Computed properties of La5As4Sb (I4/mmm)

La5As4Sb was modelled from La5As4Bi (I4/mmm) by replacing Bi by Sb.

r2SCAN: meta-GGA DFT (VASP), gave the structure
PBEsol: plane-wave DFT (VASP), relaxed for itself
PET-OMat-S: machine-learned potential, relaxed for itself

Computing times, on virtual CPUs of a shared Intel Xeon server
Method | k-points | One run
r2SCAN (VASP) | 7×7×7 | 2.7 min on 6 CPUs
PBEsol (VASP) | 7×7×7 | 4.5 min on 2 CPUs
SCAN+rVV10 (VASP) | 7×7×7 | 5.4 min on 16 CPUs
LAK (VASP) | 7×7×7 | 43 min on 2 CPUs
HSE06 (VASP) | 8×8×8 | 1.9 h on 16 CPUs
PET-OMat-S | n/a | under 1 s on 1 CPU
One run is the wall time to compute the 10-atom cell from scratch, at fixed geometry with those k-points, plus any analysis of its bands, orbitals and charges, which differs between methods. HSE06 (VASP) takes its exact exchange from every second k-point along each axis.

The density of states is a broadened average over interpolated bands, and can be 20% or more from the value at the Fermi level itself.

The crystal is tetragonal (I4/mmm). Its primitive cell in fractional coordinates:
a, b, c = 4.44, 4.44, 15.977 Å; α, β, γ = 97.99°, 82.01°, 90°
As 0.1014 0.8986 0.7972
As 0.8986 0.1014 0.2028
As 0.2988 0.7012 0.4023
As 0.7012 0.2988 0.5977
La 0 0 0
La 0.2004 0.7996 0.5991
La 0.7996 0.2004 0.4009
La 0.3963 0.6037 0.2074
La 0.6037 0.3963 0.7926
Sb 0.5 0.5 0

Property | r2SCAN | PBEsol | PET-OMat-S
Formation energy (eV/atom) | −1.771 | −1.461 | −1.481
Volume per atom (Å³) | 30.88 | 29.54 | 30.83
Bulk modulus (GPa) | n/a | n/a | 61
Density of states at E_F (states/eV per atom) | 0.05 | 0.10 | n/a

It has no band gap in r2SCAN, and the states at the Fermi level are mainly La d and Sb p. It has none in HSE06 either.

At 0 K, PET-OMat-S finds no imaginary vibration in a supercell of 40 atoms.